Crystal record: Mg2Ga (Pnma)

This crystal was modelled from Mg2Ga (P-62c) by relaxing it anew from a structure of space group Pnma.

How was it computed?
We optimised the atoms and lattice with plane-wave r2SCAN in VASP, keeping the symmetry. For comparison we relaxed it with PBEsol (VASP).

Computing times, on virtual CPUs of a shared Intel Xeon server
Method | k-points | One run
r2SCAN (VASP) | 4×9×3 | not given
r2SCAN (GPAW) | 4×9×3 | 4.2 min on 6 CPUs
PBEsol (VASP) | 4×9×3 | not given
mBEEF (VASP) | 4×9×3 | not given
r2SCAN+rVV10 (VASP) | 4×9×3 | not given
One run is the wall time to compute the 12-atom cell from scratch, at fixed geometry with those k-points, plus any analysis of its bands, orbitals and charges, which differs between methods.

The density of states is a broadened average over interpolated bands, and can be 20% or more from the value at the Fermi level itself.

Where are the atoms?
The crystal is orthorhombic (Pnma). Its primitive cell in POSCAR format:
Mg2Ga
1.0
7.7283 0 0
0 3.4144 0
0 0 8.955
Mg Ga
8 4
Direct
0.5462 0.25 0.6495
0.4538 0.75 0.3505
0.9538 0.75 0.1495
0.0462 0.25 0.8505
0.6234 0.25 0.0863
0.3766 0.75 0.9137
0.8766 0.75 0.5863
0.1234 0.25 0.4137
0.7568 0.25 0.3647
0.2432 0.75 0.6353
0.7432 0.75 0.8647
0.2568 0.25 0.1353

What is known of its stability?
In r2SCAN another structure, of space group P-62m, lies 9 meV/atom lower.

What does the calculation predict?
Method | Formation energy (eV/atom) | Volume per atom (Å³) | Density of states within 0.4 eV of E_F (states/eV per atom)
r2SCAN | −0.144 | 19.69 | 0.29
PBEsol | −0.141 | 19.62 | 0.33

It has no band gap in r2SCAN. The machine-learned potential SevenNet-0 has no result, as it relaxes the crystal to another structure.